Computed properties of BaSr3Au6 (Amm2)

BaSr3Au6 was built from Ba2Au3 (Cmcm) by replacing 75% of the Ba by Sr in an ordered pattern.

How was it computed?
The geometry is from r2SCAN (VASP, 520 eV cutoff) under symmetry constraints. Values from PBEsol (VASP) and the machine-learned potential PET-OMAD-S follow a separate relaxation.

Computing times, on virtual CPUs of a shared Intel Xeon server
Method | k-points | One run
r2SCAN (VASP) | 8×7×8 | 3.4 min on 12 CPUs
PBEsol (VASP) | 8×7×8 | 2.7 min on 8 CPUs
PET-OMAD-S | n/a | under 1 s on 1 CPU
One run is the wall time to compute the 10-atom cell from scratch, at fixed geometry with those k-points, plus any analysis of its bands, orbitals and charges, which differs between methods.

The density of states is a broadened average over interpolated bands, and can be 20% or more from the value at the Fermi level itself.

What does the calculation predict?
Formation energy (eV/atom): r2SCAN gives −0.791, PBEsol gives −0.671, PET-OMAD-S gives −0.659
Volume per atom (Å³): r2SCAN gives 28.30, PBEsol gives 27.18, PET-OMAD-S gives 27.19
Bulk modulus (GPa): PET-OMAD-S gives 44
Density of states within 0.4 eV of E_F (states/eV per atom): r2SCAN gives 0.42, PBEsol gives 0.44

It has no band gap in r2SCAN.

What is known of its stability?
At 0 K, PET-OMAD-S finds no imaginary vibration in a supercell of 80 atoms. Its r2SCAN energy of mixing from Ba2Au3 and Sr2Au3 in the Cmcm structure is +19 meV/atom.

Where are the atoms?
The crystal is orthorhombic, Amm2 (No. 38), with a = 4.662 Å, b = 4.138 Å, c = 29.346 Å. Its sites are Sr 2a (0, 0, 0.9319), 2b (1/2, 0, 0.0695), 2a (0, 0, 0.2001); Ba 2b (1/2, 0, 0.7957); Au 2a (0, 0, 0.6180), 2b (1/2, 0, 0.3839), 2a (0, 0, 0.5250), 2b (1/2, 0, 0.4766), 2a (0, 0, 0.3232), 2b (1/2, 0, 0.6761).